Relaxed structures: Sn3ZnO4

Sheets with different numbers of (001) layers were taken from layered Sn3ZnO4, stacked as in the bulk. Indices refer to the conventional cell of the ordered crystal (Pmm2). Each sheet stands free in vacuum, and its atoms and in-plane lattice relaxed.

Sn3ZnO4 (Pmm2), relaxed in r2SCAN+D3(BJ):
{"group": "Pmm2", "cell": {"a": 3.781, "b": 7.614, "c": 4.731}, "sites": [["O", "1c", 0.5, 0, 0.018], ["O", "1d", 0.5, 0.5, 0.0099], ["O", "2g", 0, 0.2544, 0.013], ["Sn", "1b", 0, 0.5, 0.2565], ["Sn", "2h", 0.5, 0.2509, 0.7764], ["Zn", "1a", 0, 0, 0.1367]]}

A sheet of Sn3ZnO4 (Pmm2), 2 layers, relaxed in r2SCAN+D3(BJ):
16
Lattice="7.5006 0 0 0 3.8529 0 0 0 20.0205" pbc="T T F"
Sn 3.75 0 6.462
Zn 0 0 7.136
O 0 1.926 7.531
O 3.75 1.926 7.596
O 1.926 0 7.659
O 5.575 0 7.659
Sn 1.9 1.926 8.761
Sn 5.601 1.926 8.761
Sn 3.75 0 11.241
Zn 0 0 11.967
O 3.75 1.926 12.319
O 1.929 0 12.445
O 5.572 0 12.445
O 0 1.926 12.517
Sn 1.938 1.926 13.577
Sn 5.563 1.926 13.577
